Relaxed structures: Lu3Ru2

In Lu3Ru2, every Lu atom was replaced by Sc or Hf. Each began in the structure of Lu3Ru2, and the atoms and the lattice relaxed within its symmetry.

Lu3Ru2 (P63/m), relaxed in r2SCAN:
{"group": "P6_3/m", "cell": {"a": 7.423, "c": 4.607}, "sites": [["Lu", "6h", 0.0813, 0.3866, 0.75], ["Ru", "2b", 0, 0, 0], ["Ru", "2c", "1/3", "2/3", 0.25]]}

Lu3Ru2 (P63/m), relaxed in PBE:
{"group": "P6_3/m", "cell": {"a": 7.466, "c": 4.644}, "sites": [["Lu", "6h", 0.0813, 0.3867, 0.75], ["Ru", "2b", 0, 0, 0], ["Ru", "2c", "1/3", "2/3", 0.25]]}

Sc3Ru2 (P63/m), relaxed in PBE:
{"group": "P6_3/m", "cell": {"a": 7.051, "c": 4.632}, "sites": [["Ru", "2b", 0, 0, 0], ["Ru", "2c", "1/3", "2/3", 0.25], ["Sc", "6h", 0.0775, 0.388, 0.75]]}

Hf3Ru2 (P63/m), relaxed in PBE:
{"group": "P6_3/m", "cell": {"a": 6.956, "c": 4.747}, "sites": [["Hf", "6h", 0.0787, 0.3887, 0.75], ["Ru", "2b", 0, 0, 0], ["Ru", "2c", "1/3", "2/3", 0.25]]}

Sc3Ru2 (P63/m), held on the lattice of Lu3Ru2, relaxed in r2SCAN:
{"group": "P6_3/m", "cell": {"a": 7.424, "c": 4.607}, "sites": [["Ru", "2b", 0, 0, 0], ["Ru", "2c", "1/3", "2/3", 0.25], ["Sc", "6h", 0.078, 0.3851, 0.75]]}

Sc3Ru2 (P63/m), held on the lattice of Lu3Ru2, relaxed in PBE:
{"group": "P6_3/m", "cell": {"a": 7.466, "c": 4.644}, "sites": [["Ru", "2b", 0, 0, 0], ["Ru", "2c", "1/3", "2/3", 0.25], ["Sc", "6h", 0.0774, 0.3849, 0.75]]}
